Relaxed structures: CsLaNb2O7

In CsLaNb2O7, every La atom was replaced by Sc, In or Bi. Each began in the structure of CsLaNb2O7, and the atoms and the lattice relaxed within its symmetry.

CsLaNb2O7 (P4/mmm), unstable to distortion according to a learned potential, relaxed in r2SCAN (VASP):
{"group": "P4/mmm", "cell": {"a": 3.9, "c": 11.358}, "sites": [["Cs", "1b", 0, 0, 0.5], ["La", "1a", 0, 0, 0], ["Nb", "2h", 0.5, 0.5, 0.1997], ["O", "1c", 0.5, 0.5, 0], ["O", "2h", 0.5, 0.5, 0.356], ["O", "4i", 0, 0.5, 0.1627]]}

CsScNb2O7 (P4/mmm), unstable to distortion according to a learned potential, relaxed in r2SCAN (VASP):
{"group": "P4/mmm", "cell": {"a": 3.843, "c": 11.194}, "sites": [["Cs", "1b", 0, 0, 0.5], ["Nb", "2h", 0.5, 0.5, 0.1899], ["O", "1c", 0.5, 0.5, 0], ["O", "2h", 0.5, 0.5, 0.3498], ["O", "4i", 0, 0.5, 0.1469], ["Sc", "1a", 0, 0, 0]]}

CsScNb2O7 (P4/mmm), unstable to distortion according to a learned potential, relaxed in PBE (VASP):
{"group": "P4/mmm", "cell": {"a": 3.873, "c": 11.318}, "sites": [["Cs", "1b", 0, 0, 0.5], ["Nb", "2h", 0.5, 0.5, 0.1884], ["O", "1c", 0.5, 0.5, 0], ["O", "2h", 0.5, 0.5, 0.3474], ["O", "4i", 0, 0.5, 0.1469], ["Sc", "1a", 0, 0, 0]]}

CsInNb2O7 (P4/mmm), unstable to distortion according to a learned potential, relaxed in r2SCAN (VASP):
{"group": "P4/mmm", "cell": {"a": 3.857, "c": 11.279}, "sites": [["Cs", "1b", 0, 0, 0.5], ["In", "1a", 0, 0, 0], ["Nb", "2h", 0.5, 0.5, 0.1944], ["O", "1c", 0.5, 0.5, 0], ["O", "2h", 0.5, 0.5, 0.3525], ["O", "4i", 0, 0.5, 0.1542]]}

CsInNb2O7 (P4/mmm), unstable to distortion according to a learned potential, relaxed in PBE (VASP):
{"group": "P4/mmm", "cell": {"a": 3.883, "c": 11.486}, "sites": [["Cs", "1b", 0, 0, 0.5], ["In", "1a", 0, 0, 0], ["Nb", "2h", 0.5, 0.5, 0.1955], ["O", "1c", 0.5, 0.5, 0], ["O", "2h", 0.5, 0.5, 0.3513], ["O", "4i", 0, 0.5, 0.1571]]}

CsBiNb2O7 (P4/mmm), unstable to distortion according to a learned potential, relaxed in r2SCAN (VASP):
{"group": "P4/mmm", "cell": {"a": 3.886, "c": 11.373}, "sites": [["Bi", "1a", 0, 0, 0], ["Cs", "1b", 0, 0, 0.5], ["Nb", "2h", 0.5, 0.5, 0.1996], ["O", "1c", 0.5, 0.5, 0], ["O", "2h", 0.5, 0.5, 0.3557], ["O", "4i", 0, 0.5, 0.1624]]}

CsBiNb2O7 (P4/mmm), unstable to distortion according to a learned potential, relaxed in PBE (VASP):
{"group": "P4/mmm", "cell": {"a": 3.914, "c": 11.524}, "sites": [["Bi", "1a", 0, 0, 0], ["Cs", "1b", 0, 0, 0.5], ["Nb", "2h", 0.5, 0.5, 0.1983], ["O", "1c", 0.5, 0.5, 0], ["O", "2h", 0.5, 0.5, 0.3532], ["O", "4i", 0, 0.5, 0.1626]]}

CsInNb2O7 (P4/mmm), held on the lattice of CsLaNb2O7, relaxed in r2SCAN (VASP):
{"group": "P4/mmm", "cell": {"a": 3.9, "c": 11.359}, "sites": [["Cs", "1b", 0, 0, 0.5], ["In", "1a", 0, 0, 0], ["Nb", "2h", 0.5, 0.5, 0.1899], ["O", "1c", 0.5, 0.5, 0], ["O", "2h", 0.5, 0.5, 0.3472], ["O", "4i", 0, 0.5, 0.1516]]}

CsInNb2O7 (P4/mmm), held on the lattice of CsLaNb2O7, relaxed in PBE (VASP):
{"group": "P4/mmm", "cell": {"a": 3.926, "c": 11.494}, "sites": [["Cs", "1b", 0, 0, 0.5], ["In", "1a", 0, 0, 0], ["Nb", "2h", 0.5, 0.5, 0.1919], ["O", "1c", 0.5, 0.5, 0], ["O", "2h", 0.5, 0.5, 0.3478], ["O", "4i", 0, 0.5, 0.1556]]}
